Relaxed structures: La2CoRuO6

Films of La2CoRuO6 with (010) faces were cut to different thicknesses. Each has the bulk's composition, and bare surfaces. Indices refer to the conventional cell of the ordered crystal (P21/c). The in-plane lattice was held at the bulk's, and all atoms relaxed.

La2CoRuO6 (P21/c), spin-polarized, relaxed in PBE:
{"group": "P2_1/c", "cell": {"a": 5.55, "b": 5.748, "c": 9.62, "beta": 125.12}, "sites": [["Co", "2d", 0.5, 0, 0.5], ["La", "4e", 0.2634, 0.0552, 0.7507], ["O", "4e", 0.1644, 0.0191, 0.2485], ["O", "4e", 0.2436, 0.7101, 0.0452], ["O", "4e", 0.3365, 0.202, 0.0434], ["Ru", "2a", 0, 0, 0]]}

The (010) surface of La2CoRuO6 (P21/c), 8.6 Å film, spin-polarized, relaxed in PBE:
30
Lattice="5.5499 0.0002 0 -0.017 7.8688 0 0 0 21.1658" pbc="T T F"
O 1.919 4.067 6.744
O 1.788 7.711 6.729
La 2.763 2.022 7.396
O 5.202 5.883 7.589
Co 0.254 4.048 7.713
O 0.412 1.976 7.766
Ru 0.162 7.8 7.759
La 2.799 5.864 7.967
O 3.975 0.315 8.764
O 3.888 3.574 8.865
O 1.093 4.242 9.526
O 1.106 7.554 9.477
La 5.444 2.002 10.192
O 3.206 5.894 10.5
Co 2.775 0 10.583
Ru 2.766 3.935 10.583
O 2.327 1.975 10.666
La 0.089 5.867 10.974
O 4.44 3.627 11.64
O 4.427 0.315 11.689
O 1.645 4.295 12.301
O 1.558 7.554 12.402
La 2.734 2.005 13.199
Ru 5.371 0.069 13.407
O 5.121 5.893 13.4
Co 5.279 3.821 13.453
O 0.331 1.986 13.577
La 2.769 5.847 13.77
O 3.745 0.158 14.437
O 3.614 3.802 14.422
